Relaxed structures: K7Ag5Sb4O16

In K7Ag5Sb4O16, every Ag atom was replaced by Li, In or Au. Each began in the structure of K7Ag5Sb4O16, and the atoms and the lattice relaxed within its symmetry.

K7Ag5Sb4O16 (P2), relaxed in PBEsol:
{"group": "P2", "cell": {"a": 7.474, "b": 7.146, "c": 9.182, "beta": 91.01}, "sites": [["Ag", "1b", 0, 0.2614, 0.5], ["Ag", "2e", 0.1777, 0.995, 0.7198], ["Ag", "2e", 0.2936, 0.0034, 0.2545], ["K", "1a", 0, 0.2692, 0], ["K", "1a", 0, 0.8282, 0], ["K", "1b", 0, 0.7344, 0.5], ["K", "1c", 0.5, 0.7872, 0], ["K", "1d", 0.5, 0.2094, 0.5], ["K", "2e", 0.2093, 0.4978, 0.2487], ["O", "2e", 0.1044, 0.2941, 0.7154], ["O", "2e", 0.1122, 0.6959, 0.7667], ["O", "2e", 0.3047, 0.0866, 0.0353], ["O", "2e", 0.3064, 0.4762, 0.9694], ["O", "2e", 0.3067, 0.9075, 0.4701], ["O", "2e", 0.3093, 0.5149, 0.5245], ["O", "2e", 0.4828, 0.2972, 0.778], ["O", "2e", 0.4904, 0.6925, 0.7212], ["Sb", "1c", 0.5, 0.2706, 0], ["Sb", "1d", 0.5, 0.721, 0.5], ["Sb", "2e", 0.291, 0.4983, 0.7457]]}

K7Li5Sb4O16 (P2), relaxed in r2SCAN:
{"group": "P2", "cell": {"a": 7.409, "b": 6.822, "c": 9.119, "beta": 91.53}, "sites": [["K", "1a", 0, 0.2623, 0], ["K", "1a", 0, 0.8335, 0], ["K", "1b", 0, 0.7648, 0.5], ["K", "1c", 0.5, 0.7699, 0], ["K", "1d", 0.5, 0.2287, 0.5], ["K", "2e", 0.2091, 0.4909, 0.2453], ["Li", "1b", 0, 0.2828, 0.5], ["Li", "2e", 0.2296, 0.0055, 0.6897], ["Li", "2e", 0.3639, 0.9966, 0.2555], ["O", "2e", 0.1034, 0.2784, 0.6957], ["O", "2e", 0.1122, 0.7036, 0.7638], ["O", "2e", 0.3039, 0.5249, 0.521], ["O", "2e", 0.3056, 0.464, 0.965], ["O", "2e", 0.3084, 0.0685, 0.0514], ["O", "2e", 0.3092, 0.9319, 0.4693], ["O", "2e", 0.4731, 0.2746, 0.7733], ["O", "2e", 0.4891, 0.7055, 0.7208], ["Sb", "1c", 0.5, 0.2508, 0], ["Sb", "1d", 0.5, 0.7364, 0.5], ["Sb", "2e", 0.2794, 0.4911, 0.7411]]}

K7In5Sb4O16 (P2), relaxed in r2SCAN:
{"group": "P2", "cell": {"a": 7.823, "b": 7.996, "c": 8.986, "beta": 92.19}, "sites": [["In", "1b", 0, 0.2249, 0.5], ["In", "2e", 0.2166, 0.9923, 0.257], ["In", "2e", 0.2455, 0.9555, 0.7082], ["K", "1a", 0, 0.2451, 0], ["K", "1a", 0, 0.7109, 0], ["K", "1b", 0, 0.6755, 0.5], ["K", "1c", 0.5, 0.8061, 0], ["K", "1d", 0.5, 0.2195, 0.5], ["K", "2e", 0.2309, 0.4865, 0.2451], ["O", "2e", 0.0819, 0.3759, 0.6977], ["O", "2e", 0.1464, 0.7081, 0.761], ["O", "2e", 0.3091, 0.4845, 0.9711], ["O", "2e", 0.3206, 0.5211, 0.5203], ["O", "2e", 0.321, 0.8758, 0.4733], ["O", "2e", 0.328, 0.1325, 0.0622], ["O", "2e", 0.4665, 0.3318, 0.7729], ["O", "2e", 0.4888, 0.6873, 0.7234], ["Sb", "1c", 0.5, 0.2954, 0], ["Sb", "1d", 0.5, 0.7018, 0.5], ["Sb", "2e", 0.2898, 0.5093, 0.7448]]}

K7Au5Sb4O16 (P2), relaxed in r2SCAN:
{"group": "P2", "cell": {"a": 7.705, "b": 7.104, "c": 9.217, "beta": 91.95}, "sites": [["Au", "1b", 0, 0.2745, 0.5], ["Au", "2e", 0.147, 0.9951, 0.7333], ["Au", "2e", 0.294, 0.9993, 0.2467], ["K", "1a", 0, 0.2583, 0], ["K", "1a", 0, 0.7965, 0], ["K", "1b", 0, 0.7408, 0.5], ["K", "1c", 0.5, 0.796, 0], ["K", "1d", 0.5, 0.2007, 0.5], ["K", "2e", 0.2135, 0.4944, 0.2515], ["O", "2e", 0.113, 0.2898, 0.7084], ["O", "2e", 0.1201, 0.6998, 0.7604], ["O", "2e", 0.3067, 0.4828, 0.9657], ["O", "2e", 0.3096, 0.099, 0.0381], ["O", "2e", 0.3105, 0.8974, 0.4546], ["O", "2e", 0.3155, 0.5131, 0.5251], ["O", "2e", 0.4782, 0.3045, 0.7812], ["O", "2e", 0.4866, 0.6899, 0.72], ["Sb", "1c", 0.5, 0.2803, 0], ["Sb", "1d", 0.5, 0.7178, 0.5], ["Sb", "2e", 0.298, 0.5022, 0.7432]]}

K7Au5Sb4O16 (P2), held on the lattice of K7Ag5Sb4O16, relaxed in PBEsol:
{"group": "P2", "cell": {"a": 7.474, "b": 7.146, "c": 9.182, "beta": 91.01}, "sites": [["Au", "1b", 0, 0.269, 0.5], ["Au", "2e", 0.1384, 0.9929, 0.7306], ["Au", "2e", 0.2882, 0.0012, 0.2498], ["K", "1a", 0, 0.2589, 0], ["K", "1a", 0, 0.8041, 0], ["K", "1b", 0, 0.7339, 0.5], ["K", "1c", 0.5, 0.794, 0], ["K", "1d", 0.5, 0.2041, 0.5], ["K", "2e", 0.2103, 0.4957, 0.2514], ["O", "2e", 0.1068, 0.2848, 0.7084], ["O", "2e", 0.1115, 0.7005, 0.7615], ["O", "2e", 0.301, 0.4808, 0.9676], ["O", "2e", 0.3047, 0.0933, 0.0399], ["O", "2e", 0.3052, 0.9047, 0.458], ["O", "2e", 0.3113, 0.5163, 0.5246], ["O", "2e", 0.4823, 0.3037, 0.7797], ["O", "2e", 0.4896, 0.6919, 0.7216], ["Sb", "1c", 0.5, 0.2771, 0], ["Sb", "1d", 0.5, 0.7231, 0.5], ["Sb", "2e", 0.2958, 0.502, 0.744]]}

K7Au5Sb4O16 (P2), held on the lattice of K7Ag5Sb4O16, relaxed in r2SCAN:
{"group": "P2", "cell": {"a": 7.496, "b": 7.2, "c": 9.161, "beta": 91.09}, "sites": [["Au", "1b", 0, 0.2707, 0.5], ["Au", "2e", 0.1459, 0.9932, 0.7315], ["Au", "2e", 0.29, 0.0005, 0.2492], ["K", "1a", 0, 0.2597, 0], ["K", "1a", 0, 0.8042, 0], ["K", "1b", 0, 0.7358, 0.5], ["K", "1c", 0.5, 0.7949, 0], ["K", "1d", 0.5, 0.2025, 0.5], ["K", "2e", 0.208, 0.4965, 0.2507], ["O", "2e", 0.1122, 0.2871, 0.7092], ["O", "2e", 0.1165, 0.6986, 0.7615], ["O", "2e", 0.303, 0.4805, 0.967], ["O", "2e", 0.3072, 0.0973, 0.0385], ["O", "2e", 0.3081, 0.9, 0.4583], ["O", "2e", 0.3129, 0.5161, 0.5253], ["O", "2e", 0.4826, 0.3068, 0.7806], ["O", "2e", 0.4894, 0.6885, 0.7207], ["Sb", "1c", 0.5, 0.2791, 0], ["Sb", "1d", 0.5, 0.7198, 0.5], ["Sb", "2e", 0.297, 0.5014, 0.7441]]}
